Relaxed structures: MnFeO2

Films of MnFeO2 with (001) faces were cut to different thicknesses. Each has the bulk's composition, and bare surfaces. The in-plane lattice was held at the bulk's, and all atoms relaxed.

MnFeO2 (I41/amd), spin-polarized, relaxed in PBE (GPAW):
{"group": "I4_1/amd", "origin": 2, "cell": {"a": 4.332, "c": 8.933}, "sites": [["Fe", "4b", 0, 0.25, 0.375], ["Mn", "4a", 0, 0.25, 0.875], ["O", "8e", 0, 0.25, 0.1267]]}

The (001) surface of MnFeO2 (I41/amd), 4.5 Å film, spin-polarized, relaxed in PBE (GPAW):
8
Lattice="4.3303 0 0 0 4.3303 0 0 0 15.2478" pbc="T T F"
O 0 0 6.381
Mn 0 2.165 6.472
O 2.165 2.165 6.521
Fe 2.165 0 6.74
Fe 0 0 8.508
O 0 2.165 8.726
Mn 2.165 2.165 8.776
O 2.165 0 8.867

The (001) surface of MnFeO2 (I41/amd), 6.7 Å film, spin-polarized, relaxed in PBE (GPAW):
12
Lattice="4.3303 0 0 0 4.3303 0 0 0 17.476" pbc="T T F"
O 0 0 6.493
Mn 0 2.165 6.457
O 2.165 2.165 6.475
Fe 2.165 0 6.684
Fe 0 0 8.738
O 0 2.165 8.666
Mn 2.165 2.165 8.738
O 2.165 0 8.81
Fe 0 2.165 10.792
O 0 0 10.983
Mn 2.165 0 11.019
O 2.165 2.165 11.001

The (001) surface of MnFeO2 (I41/amd), 8.9 Å film, spin-polarized, relaxed in PBE (GPAW):
16
Lattice="4.3303 0 0 0 4.3303 0 0 0 19.7041" pbc="T T F"
O 0 0 6.434
Mn 0 2.165 6.448
O 2.165 2.165 6.464
Fe 2.165 0 6.669
Fe 0 0 8.631
O 0 2.165 8.719
Mn 2.165 2.165 8.699
O 2.165 0 8.787
O 2.165 2.165 10.917
O 0 0 10.985
Mn 2.165 0 11.006
Fe 0 2.165 11.073
Fe 2.165 2.165 13.035
O 2.165 0 13.24
Mn 0 0 13.256
O 0 2.165 13.27
